Relaxed structures: TlHgInCl6

In TlHgInCl6, a fraction x of the Cl atoms was replaced by Br. Every composition used one cell of 9 atoms with 6 of these sites, and the atoms and the lattice relaxed.

TlHgInCl6 (P312), relaxed in SOGGA11 (VASP) (doubtful: it relaxed to a cell whose proportions differ from the given one's by over 8%):
{"group": "P312", "cell": {"a": 7.128, "c": 8.135}, "sites": [["Cl", "6l", 0.3136, 0.0441, 0.6858], ["Hg", "1f", "2/3", "1/3", 0.5], ["In", "1b", 0, 0, 0.5], ["Tl", "1c", "1/3", "2/3", 0]]}

TlHgInCl6 (P312), relaxed in LDA (SIESTA) (doubtful: it relaxed to a cell whose proportions differ from the given one's by over 8%):
{"group": "P312", "cell": {"a": 6.732, "c": 6.333}, "sites": [["Cl", "6l", 0.3205, 0.042, 0.7382], ["Hg", "1f", "2/3", "1/3", 0.5], ["In", "1b", 0, 0, 0.5], ["Tl", "1c", "1/3", "2/3", 0]]}

TlHgInBrCl5 (P1), relaxed in PBEsol (VASP):
9
Lattice="6.7595 0.1 -0.124 -3.2946 5.8661 -0.005 -0.1226 -0.0757 6.8682" pbc="T T T"
Tl 6.638 0.106 0
Cl 4.121 0.111 1.819
Cl 4.532 3.674 1.789
Cl 1.277 2.212 1.904
In 3.398 2.007 3.307
Hg -0.011 3.92 3.425
Cl 5.499 2.075 4.7
Cl 2.309 3.707 4.814
Br 2.419 0.083 4.956

TlHgInBrCl5 (P1), relaxed in LDA (SIESTA) (doubtful: it relaxed to a cell whose proportions differ from the given one's by over 8%):
9
Lattice="6.6816 0.0482 -0.17 -3.3005 5.8718 0.0511 -0.1787 -0.0432 6.3141" pbc="T T T"
Tl 6.583 0.049 0.234
Cl 4.613 3.43 1.409
Cl 3.858 0.03 1.508
Cl 1.316 2.437 1.501
In 3.294 1.98 3.004
Hg -0.06 3.913 3.25
Cl 5.404 2.013 4.404
Cl 2.267 3.765 4.487
Br 2.198 0.114 4.592

TlHgInBr3Cl3 (P1), relaxed in PBEsol (VASP) (doubtful: two programs disagree under PBEsol):
9
Lattice="7.1033 0.2439 0.1233 -3.3404 5.793 -0.2454 0.1264 -0.2173 6.8757" pbc="T T T"
Br 1.542 2.08 1.894
Br 4.904 3.867 1.878
Cl 4.562 0.173 1.997
Hg 0.158 3.814 3.283
In 3.809 2.034 3.477
Cl 5.864 2.158 4.909
Cl 2.533 3.567 4.96
Br 2.838 0.011 5.102
Tl 7.022 0.052 6.881

TlHgInBr5Cl (P1), relaxed in PBEsol (VASP):
9
Lattice="7.1035 -0.0956 0.1439 -3.6337 6.054 -0.0064 0.1447 0.082 7.0194" pbc="T T T"
Br 1.414 2.08 2.023
Br 4.631 0.065 2.077
Br 4.793 3.802 2.103
Hg 0.027 4.006 3.511
In 3.551 1.991 3.644
Cl 2.73 0.092 5.075
Br 2.256 3.753 5.208
Br 5.695 2.22 5.286
Tl 0.242 0.084 6.87

TlHgInBr5Cl (P1), relaxed in LDA (SIESTA) (doubtful: it relaxed to a cell whose proportions differ from the given one's by over 8%):
9
Lattice="7.104 -0.0118 0.1707 -3.5656 5.9053 -0.098 0.1886 0.0074 6.5013" pbc="T T T"
Br 4.69 0.078 1.79
Br 1.433 1.92 1.82
Br 4.78 3.888 1.914
Hg 0.079 3.897 3.135
In 3.629 1.97 3.379
Cl 3.028 0.034 4.895
Br 2.156 3.523 4.987
Br 5.678 2.372 5.069
Tl 0.294 0.011 6.077

TlHgInBr6 (P312), relaxed in PBEsol (VASP) (doubtful: two programs disagree under PBEsol):
{"group": "P312", "cell": {"a": 7.079, "c": 7.051}, "sites": [["Br", "6l", 0.3211, 0.028, 0.7239], ["Hg", "1f", "2/3", "1/3", 0.5], ["In", "1b", 0, 0, 0.5], ["Tl", "1c", "1/3", "2/3", 0]]}

TlHgInBr6 (P312), relaxed in SOGGA11 (VASP) (doubtful: it relaxed to a cell whose proportions differ from the given one's by over 8%):
{"group": "P312", "cell": {"a": 7.513, "c": 8.575}, "sites": [["Br", "6l", 0.3164, 0.0446, 0.6872], ["Hg", "1f", "2/3", "1/3", 0.5], ["In", "1b", 0, 0, 0.5], ["Tl", "1c", "1/3", "2/3", 0]]}

TlHgInBr6 (P312), relaxed in LDA (SIESTA):
{"group": "P312", "cell": {"a": 7.045, "c": 6.625}, "sites": [["Br", "6l", 0.3237, 0.0393, 0.7416], ["Hg", "1f", "2/3", "1/3", 0.5], ["In", "1b", 0, 0, 0.5], ["Tl", "1c", "1/3", "2/3", 0]]}
